Relaxed structures: ZrPdSi

In ZrPdSi, one Zr atom in 8 was replaced by Sc or Nb. All runs used one cell of 24 atoms, in which the atoms and the lattice relaxed.

Sc substituting for Zr in ZrPdSi (Pnma), 1 in 8, relaxed in r2SCAN:
24
Lattice="-6.6321 3.8997 -0.0003 6.6321 3.8997 0.0003 -0.0003 3.8997 -7.6142" pbc="T T T"
Pd -2.366 8.774 -7.156
Pd 4.272 8.774 -7.157
Si 1.739 4.875 -6.673
Si 1.744 8.774 -6.682
Zr -0.167 6.825 -6.232
Zr -0.167 10.724 -6.232
Zr -3.486 6.822 -5.188
Zr 3.146 6.827 -5.187
Si -1.581 8.774 -4.75
Si -1.572 4.875 -4.749
Pd 0.969 4.875 -4.256
Pd 0.939 8.774 -4.279
Pd -0.97 2.928 -3.324
Pd -0.97 6.822 -3.324
Si 1.57 2.915 -2.881
Si 1.57 6.834 -2.881
Zr -3.152 4.875 -2.444
Sc 3.494 4.875 -2.425
Zr 0.172 0.975 -1.371
Zr 0.174 4.875 -1.372
Si -1.733 2.929 -0.918
Si -1.733 6.82 -0.918
Pd -4.265 2.932 -0.487
Pd 2.367 2.918 -0.487

Sc substituting for Zr in ZrPdSi (Pnma), 1 in 8, relaxed in PBEsol:
24
Lattice="-6.5764 3.8707 0.0008 6.5764 3.8707 -0.0008 0.001 3.8707 -7.5724" pbc="T T T"
Pd -2.342 8.709 -7.118
Pd 4.239 8.709 -7.119
Si 1.731 4.838 -6.632
Si 1.735 8.709 -6.642
Zr -0.169 6.774 -6.204
Zr -0.169 10.644 -6.204
Zr -3.459 6.771 -5.151
Zr 3.118 6.777 -5.152
Si -1.556 4.838 -4.725
Si -1.566 8.709 -4.725
Pd 0.932 8.709 -4.253
Pd 0.959 4.838 -4.232
Pd -0.957 2.905 -3.311
Pd -0.957 6.772 -3.311
Si 1.559 2.895 -2.86
Si 1.559 6.781 -2.86
Zr -3.121 4.838 -2.436
Sc 3.467 4.838 -2.419
Zr 0.173 0.968 -1.358
Zr 0.173 4.838 -1.361
Si -1.725 2.906 -0.92
Si -1.725 6.771 -0.92
Pd -4.232 2.909 -0.477
Pd 2.345 2.897 -0.478

Nb substituting for Zr in ZrPdSi (Pnma), 1 in 8, relaxed in r2SCAN:
24
Lattice="-6.5999 3.8873 0.0098 6.5999 3.8873 -0.0098 0.0114 3.8873 -7.5894" pbc="T T T"
Pd -2.33 8.746 -7.098
Pd 4.242 8.746 -7.139
Si 1.735 4.859 -6.695
Si 1.735 8.746 -6.637
Zr -0.174 6.811 -6.23
Zr -0.174 10.682 -6.23
Zr 3.131 6.788 -5.156
Zr -3.469 6.817 -5.146
Si -1.578 4.859 -4.735
Si -1.571 8.746 -4.65
Pd 0.952 4.859 -4.283
Pd 0.969 8.746 -4.237
Pd -0.929 2.93 -3.333
Pd -0.929 6.788 -3.333
Si 1.609 2.953 -2.848
Si 1.609 6.765 -2.848
Zr -3.11 4.859 -2.414
Nb 3.484 4.859 -2.45
Zr 0.16 0.972 -1.395
Zr 0.192 4.859 -1.365
Si -1.757 2.894 -0.961
Si -1.757 6.824 -0.961
Pd -4.251 2.905 -0.459
Pd 2.349 2.926 -0.469

Nb substituting for Zr in ZrPdSi (Pnma), 1 in 8, relaxed in PBEsol:
24
Lattice="-6.5458 3.8615 0.0086 6.5458 3.8615 -0.0086 0.01 3.8615 -7.546" pbc="T T T"
Pd -2.315 8.688 -7.064
Pd 4.208 8.688 -7.101
Si 1.722 4.827 -6.649
Si 1.723 8.688 -6.595
Zr -0.176 6.765 -6.198
Zr -0.176 10.611 -6.198
Zr 3.103 6.744 -5.122
Zr -3.443 6.771 -5.113
Si -1.562 4.827 -4.712
Si -1.557 8.688 -4.635
Pd 0.945 4.827 -4.252
Pd 0.959 8.688 -4.211
Pd -0.925 2.909 -3.317
Pd -0.925 6.745 -3.317
Si 1.591 2.931 -2.829
Si 1.591 6.722 -2.829
Zr -3.085 4.827 -2.407
Nb 3.459 4.827 -2.437
Zr 0.163 0.965 -1.381
Zr 0.191 4.827 -1.352
Si -1.742 2.877 -0.959
Si -1.742 6.777 -0.959
Pd -4.216 2.884 -0.454
Pd 2.329 2.908 -0.462
